Mg5ZnGe3O12 (P1)

Mg5ZnGe3O12 was built from Zn2GeO4 (R-3) by replacing 83.3% of the Zn by Mg in an ordered pattern.

How was it computed?
We optimised the atoms and lattice with plane-wave r2SCAN in our DFT code. We then ran the hybrid HSE06 (our DFT code) on the result.

Computing times, on virtual CPUs of a shared AMD EPYC server
Method | k-points | One run
r2SCAN (our DFT code) | 3×3×3 | 2.6 min on 4 CPUs
TASK (VASP) | 3×3×3 | not given
r2SCAN+D3(BJ)-ATM (our DFT code) | 3×3×3 | 93 s on 2 CPUs
HSE06 (our DFT code) | 2×2×2 | 59 s on 4 CPUs
DD-RSH-CAM+SOC (our DFT code) | 2×2×2 | 3.2 min on 16 CPUs
One run is the wall time to compute the 42-atom cell from scratch, at fixed geometry with those k-points, plus any analysis of its bands, orbitals and charges, which differs between methods. One run of DD-RSH-CAM+SOC (our DFT code) leaves out the run for its permittivity.

Where are the atoms?
The crystal is triclinic (P1). Its primitive cell in POSCAR format:
Mg5ZnGe3O12
1.0
7.1111 4.1025 3.1875
-7.1169 4.1132 3.1866
0.0064 -8.2192 3.1917
O Mg Zn Ge
24 10 2 6
Direct
0.7554 0.4219 0.0739
0.0736 0.7553 0.4208
0.4209 0.0743 0.7556
0.247 0.578 0.9263
0.9259 0.2464 0.5789
0.5794 0.9263 0.2471
0.3538 0.036 0.3644
0.3642 0.3524 0.0387
0.037 0.3642 0.3528
0.6452 0.9645 0.6366
0.637 0.6464 0.9644
0.9649 0.6367 0.6457
0.6868 0.3848 0.7204
0.72 0.6875 0.386
0.3851 0.7209 0.6867
0.3122 0.6139 0.2791
0.279 0.3115 0.6128
0.6137 0.279 0.3115
0.303 0.9723 0.0148
0.9727 0.0149 0.3026
0.0144 0.3029 0.973
0.6975 0.0271 0.9865
0.0256 0.9858 0.6976
0.9863 0.6976 0.0259
0.1051 0.8747 0.2731
0.2729 0.1048 0.8751
0.8745 0.2739 0.1055
0.8932 0.1269 0.726
0.7248 0.8942 0.1256
0.1267 0.7242 0.893
0.443 0.2001 0.6101
0.6108 0.4432 0.2011
0.2 0.61 0.4426
0.5568 0.7995 0.3912
0.3914 0.556 0.7983
0.7989 0.3913 0.5558
0.7709 0.535 0.9431
0.9429 0.7705 0.5344
0.5352 0.9443 0.7712
0.2312 0.4638 0.0568
0.0558 0.2315 0.464
0.4649 0.0556 0.2309

What does the calculation predict?
Property | Method and value
Band gap (eV) | r2SCAN gives 3.84, HSE06 gives 5.04
Formation energy (eV/atom) | r2SCAN gives −2.383
Volume per atom (Å³) | r2SCAN gives 13.32
Mean static permittivity | r2SCAN gives 6.1

In r2SCAN the gap is direct; the valence edge is mainly O p. The hybrid DD-RSH-CAM+SOC in our DFT code disagrees on the band gap, giving 7.61 eV.

What is known of its stability?
At 0 K, r2SCAN finds no imaginary vibration at the zone centre.